Relaxed structures: RuCuAl2

Films of RuCuAl2 with (110) faces were cut to different thicknesses. Each has the bulk's composition, and bare surfaces. The in-plane lattice was held at the bulk's, and all atoms relaxed.

The (110) surface of RuCuAl2 (P4/mmm), 4.3 Å film, relaxed in LDA (VASP):
8
Lattice="5.6011 0 0 0 4.2719 0 0 0 15.1359" pbc="T T F"
Cu 0 0 6.449
Ru 2.801 0 6.516
Al 1.44 2.136 6.507
Al 4.162 2.136 6.507
Al 1.44 0 8.629
Al 4.162 0 8.629
Ru 2.801 2.136 8.62
Cu 0 2.136 8.687

The (110) surface of RuCuAl2 (P4/mmm), 6.4 Å film, relaxed in LDA (VASP):
12
Lattice="5.6011 0 0 0 4.2719 0 0 0 17.2718" pbc="T T F"
Cu 0 0 6.533
Ru 2.801 0 6.544
Al 1.43 2.136 6.468
Al 4.171 2.136 6.468
Al 1.452 0 8.636
Al 4.149 0 8.636
Cu 0 2.136 8.636
Ru 2.801 2.136 8.636
Cu 0 0 10.739
Ru 2.801 0 10.728
Al 1.43 2.136 10.804
Al 4.171 2.136 10.804

The (110) surface of RuCuAl2 (P4/mmm), 8.5 Å film, relaxed in LDA (VASP):
16
Lattice="5.6011 0 0 0 4.2719 0 0 0 19.4078" pbc="T T F"
Cu 0 0 6.477
Ru 2.801 0 6.524
Al 1.425 2.136 6.476
Al 4.176 2.136 6.476
Al 1.448 0 8.587
Al 4.154 0 8.587
Cu 0 2.136 8.718
Ru 2.801 2.136 8.667
Cu 0 0 10.69
Ru 2.801 0 10.741
Al 1.448 2.136 10.82
Al 4.154 2.136 10.82
Al 1.425 0 12.932
Al 4.176 0 12.932
Cu 0 2.136 12.931
Ru 2.801 2.136 12.884

The (110) surface of RuCuAl2 (P4/mmm), 10.7 Å film, relaxed in LDA (VASP):
20
Lattice="5.6011 0 0 0 4.2719 0 0 0 21.5437" pbc="T T F"
Cu 0 0 6.51
Ru 2.801 0 6.538
Al 1.429 2.136 6.454
Al 4.172 2.136 6.454
Al 1.444 0 8.61
Al 4.157 0 8.61
Cu 0 2.136 8.664
Ru 2.801 2.136 8.657
Cu 0 0 10.772
Ru 2.801 0 10.772
Al 1.444 2.136 10.772
Al 4.157 2.136 10.772
Al 1.444 0 12.934
Al 4.157 0 12.934
Cu 0 2.136 12.88
Ru 2.801 2.136 12.886
Cu 0 0 15.034
Ru 2.801 0 15.005
Al 1.429 2.136 15.089
Al 4.172 2.136 15.089
